Orthorhombic VMnCoPt from first principles

This crystal was derived from VFeCoPt (Pmmm) by replacing Fe by Mn.

Method
Our DFT code relaxed the cell in r2SCAN, with our DFT code's soft PAW datasets, plane waves to 500 eV, Gaussian smearing of 0.1 eV. A copy was also relaxed with the machine-learned potential MACE-MPA-0.

Computing times, on virtual CPUs of a shared AMD EPYC server
Method | k-points | One run
r2SCAN (our DFT code) | 11×11×11 | 2 min on 1 CPU
r2SCAN+SOC (VASP) | 11×11×11 | not given
MACE-MPA-0 | n/a | under 1 s on 1 CPU
PBEsol+DMFT (w2dynamics) | 14×12×12 | not given
One run is the wall time to compute the 4-atom cell from scratch, at fixed geometry with those k-points, plus any analysis of its bands, orbitals and charges, which differs between methods. DMFT's k-points and times are for primitive cells, which can have fewer atoms, and one run covers its bands and all the iterations of its loop.

r2SCAN tends to overstate a metal's moments. The formation energy's elemental references include antiferromagnetic fcc Mn. Bulk VMnCoPt was computed with parallel spins. At its relaxed geometry under PBEsol, the lower of two antiparallel starts ends about 50 meV per magnetic atom higher, and no other order was tried. That test may not hold for r2SCAN, which finds much larger moments.

Structure
The crystal is orthorhombic (Pmmm). Its primitive cell in POSCAR format:
VMnCoPt
1.0
3.7884 0 0
0 3.6587 0
0 0 3.8547
V Mn Co Pt
1 1 1 1
Direct
0 0 0
0.5 0 0.5
0.5 0.5 0
0 0.5 0.5

Properties
Formation energy (eV/atom): MACE-MPA-0 gives −0.327
Volume per atom (Å³): MACE-MPA-0 gives 12.98
Bulk modulus (GPa): MACE-MPA-0 gives 179

The hybrid HSE06 in our DFT code has no result, as its electronic state failed the program's own checks. Dynamical mean-field theory (PBEsol+DMFT in w2dynamics; U = 7.3 eV and J = 0.88 eV on Co d; U = 6 eV and J = 0.76 eV on Mn d; U = 4.9 eV and J = 0.64 eV on V d) describes the paramagnet at 600 K. Such results depend on U and J. The paramagnet is a bad metal, in which d electrons of Mn scatter too strongly to form quasiparticles, so it has no mass enhancement. It has unscreened d moments of up to 2.7 μB.

Stability
At 0 K, r2SCAN finds no imaginary vibration at the zone centre.